Relaxed structures: MgAl2O4

In MgAl2O4, a fraction x of the Mg atoms was replaced by Zn. Every composition used one cell of 14 atoms with 2 of these sites, and the atoms and the lattice relaxed.

MgZnAl4O8 (F-43m), relaxed in LDA:
{"group": "F-43m", "cell": {"a": 8.014}, "sites": [["Al", "16e", 0.1257, 0.1257, 0.8743], ["Mg", "4b", 0, 0, 0.5], ["O", "16e", 0.1113, 0.1113, 0.1113], ["O", "16e", 0.1385, 0.1385, 0.6385], ["Zn", "4c", 0.25, 0.25, 0.25]]}

ZnAl2O4 (Fd-3m), relaxed in LDA:
{"group": "Fd-3m", "origin": 2, "cell": {"a": 8.006}, "sites": [["Al", "16d", 0, 0, 0.5], ["O", "32e", 0.0137, 0.0137, 0.7363], ["Zn", "8a", 0.125, 0.125, 0.125]]}
